AlIn5P3As3 (Cm)

AlIn5P3As3 was modelled from Al2PAs (Cm; itself made from AlAs by substitution) by replacing 83.3% of the Al by In in an ordered pattern.

How was it computed?
PBE: plane-wave DFT (GPAW), gave the structure
PET-OMAD-S: machine-learned potential, relaxed for itself

Computing times, on virtual CPUs of a shared server
Method | k-points | One run
PBE (GPAW) | 4×4×4 | 2.9 min on 4 CPUs
PET-OMAD-S | n/a | under 1 s on 1 CPU
One run is the wall time to compute the 12-atom cell from scratch, at fixed geometry with those k-points, plus any analysis of its bands, orbitals and charges, which differs between methods.

The formation energy's elemental references include orthorhombic P.

Where are the atoms?
The crystal is monoclinic (Cm). Its primitive cell in POSCAR format:
AlIn5P3As3
1.0
-3.663 -6.3423 -0.0037
-3.663 6.3423 -0.0037
2.4291 0 -6.8934
In Al P As
5 1 3 3
Direct
0.3206 0.0037 0.9943
0.8435 0.5001 0.5057
0.0037 0.3206 0.9943
0.5001 0.8435 0.5057
0.6756 0.6756 0.0032
0.1575 0.1575 0.4975
0.2029 0.8912 0.6197
0.8912 0.2029 0.6197
0.0472 0.0472 0.1463
0.712 0.3726 0.1227
0.3726 0.712 0.1227
0.5231 0.5231 0.6181

Al has 1 As at 2.53 and 3 P at 2.42 Å.

What is known of its stability?
At 0 K, PET-OMAD-S finds no imaginary vibration at the zone centre. Its PBE energy of mixing from Al2PAs and In2PAs in the Cm structure is +6 meV/atom.

What does the calculation predict?
Property | PBE | PET-OMAD-S
Band gap (eV) | 0.28 | n/a
Formation energy (eV/atom) | −0.295 | −0.244
Volume per atom (Å³) | 26.70 | 25.79
Bulk modulus (GPa) | n/a | 61

The PBE gap is so narrow that the bands may be crossed or inverted. The tight-binding model GFN1-xTB has no result, as it failed a test of convergence.